Crystal record: PtInSn (P4/mmm)

PtInSn was modelled from PtInSn (Pmmn; itself made from PtIn2 by substitution) by rearranging the In and Sn atoms into a pattern of space group P4/mmm.

How was it computed?
We optimised the atoms and lattice with plane-wave PBEsol in VASP, keeping the symmetry. For comparison we relaxed it with the machine-learned potential PET-OMat-S.

Computing times, on virtual CPUs of a shared server
Method | k-points | One run
PBEsol (VASP) | 7×7×3 | 2.4 min on 2 CPUs
r2SCAN (VASP) | 7×7×3 | 5.5 min on 2 CPUs
PET-OMat-S | n/a | under 1 s on 1 CPU
One run is the wall time to compute the 12-atom cell from scratch, at fixed geometry with those k-points, plus any analysis of its bands, orbitals and charges, which differs between methods.

The density of states is a broadened average over interpolated bands, and can be 20% or more from the value at the Fermi level itself. The k-mesh alone can make changes of about 3% in the density of states, so its trend here is hardly resolved.

Where are the atoms?
The crystal is tetragonal (P4/mmm). Its primitive cell in extended XYZ format, in Å:
12
Lattice="4.538 -0.0037 0 0.0037 4.538 0 0 0 12.7967" pbc="T T T"
In 0.002 2.269 6.375
In 0.002 2.269 3.198
In 2.269 -0.002 6.375
In 2.269 -0.002 3.198
Sn 2.269 -0.002 9.568
Sn 2.269 -0.002 0.005
Sn 0.002 2.269 0.005
Sn 0.002 2.269 9.568
Pt 0 0 8.034
Pt 2.271 2.267 4.786
Pt 0 0 1.539
Pt 2.271 2.267 11.185

What does the calculation predict?
Formation energy (eV/atom): PBEsol gives −0.497, PET-OMat-S gives −0.479
Volume per atom (Å³): PBEsol gives 21.96, PET-OMat-S gives 22.93
Bulk modulus (GPa): PET-OMat-S gives 88
Density of states within 0.4 eV of E_F (states/eV per atom): PBEsol gives 0.34

It has no band gap in PBEsol.

What is known of its stability?
At 0 K, PET-OMat-S finds no imaginary vibration in a supercell of 48 atoms. In PBEsol another ordering, of space group I-4m2, lies 17 meV/atom lower.